Relaxed structures: CaO2

In CaO2, every Ca atom was replaced by Mg or Sr. Each began in the structure of CaO2, and the atoms and the lattice relaxed within its symmetry.

CaO2 (Pna21), relaxed in HSE06 (our DFT code):
{"group": "Pna2_1", "cell": {"a": 7.078, "b": 3.591, "c": 5.895}, "sites": [["Ca", "4a", 0.1268, 0.153, 0.9996], ["O", "4a", 0.0802, 0.3469, 0.3961], ["O", "4a", 0.1653, 0.1581, 0.5917]]}

CaO2 (Pna21), relaxed in AM05 (VASP):
{"group": "Pna2_1", "cell": {"a": 7.046, "b": 3.589, "c": 5.892}, "sites": [["Ca", "4a", 0.1261, 0.1527, 0.9998], ["O", "4a", 0.0813, 0.3497, 0.3942], ["O", "4a", 0.1664, 0.1575, 0.5934]]}

CaO2 (Pna21), relaxed in CAM-B3LYP (our DFT code):
{"group": "Pna2_1", "cell": {"a": 7.095, "b": 3.593, "c": 5.879}, "sites": [["Ca", "4a", 0.127, 0.1543, 0.9995], ["O", "4a", 0.0794, 0.3472, 0.396], ["O", "4a", 0.1655, 0.1582, 0.5919]]}

MgO2 (Pnnm), relaxed in HSE06 (our DFT code):
{"group": "Pnnm", "cell": {"a": 3.815, "b": 4.825, "c": 3.119}, "sites": [["Mg", "2c", 0, 0.5, 0], ["O", "4g", 0.1538, 0.9107, 0]]}

MgO2 (Pnnm), relaxed in CAM-B3LYP (our DFT code):
{"group": "Pnnm", "cell": {"a": 3.811, "b": 4.81, "c": 3.105}, "sites": [["Mg", "2c", 0, 0.5, 0], ["O", "4g", 0.154, 0.9103, 0]]}

SrO2 (Pna21), relaxed in HSE06 (our DFT code):
{"group": "Pna2_1", "cell": {"a": 7.485, "b": 3.803, "c": 6.265}, "sites": [["O", "4a", 0.0866, 0.3348, 0.398], ["O", "4a", 0.1595, 0.1678, 0.591], ["Sr", "4a", 0.127, 0.1631, 0.9984]]}

SrO2 (Pna21), relaxed in AM05 (VASP):
{"group": "Pna2_1", "cell": {"a": 7.469, "b": 3.802, "c": 6.26}, "sites": [["O", "4a", 0.0872, 0.3369, 0.3962], ["O", "4a", 0.1602, 0.1676, 0.5924], ["Sr", "4a", 0.1264, 0.1637, 0.9987]]}

SrO2 (Pna21), relaxed in CAM-B3LYP (our DFT code):
{"group": "Pna2_1", "cell": {"a": 7.513, "b": 3.811, "c": 6.26}, "sites": [["O", "4a", 0.0861, 0.335, 0.3979], ["O", "4a", 0.1596, 0.1679, 0.5911], ["Sr", "4a", 0.127, 0.1647, 0.9983]]}

SrO2 (Pna21), held on the lattice of CaO2, relaxed in HSE06 (our DFT code):
{"group": "Pna2_1", "cell": {"a": 7.078, "b": 3.591, "c": 5.895}, "sites": [["O", "4a", 0.0882, 0.3285, 0.3869], ["O", "4a", 0.1506, 0.1871, 0.6016], ["Sr", "4a", 0.1294, 0.183, 0.9989]]}

SrO2 (Pna21), held on the lattice of CaO2, relaxed in CAM-B3LYP (our DFT code):
{"group": "Pna2_1", "cell": {"a": 7.095, "b": 3.593, "c": 5.88}, "sites": [["O", "4a", 0.0871, 0.3301, 0.3869], ["O", "4a", 0.1508, 0.1861, 0.6014], ["Sr", "4a", 0.1298, 0.1819, 0.9991]]}
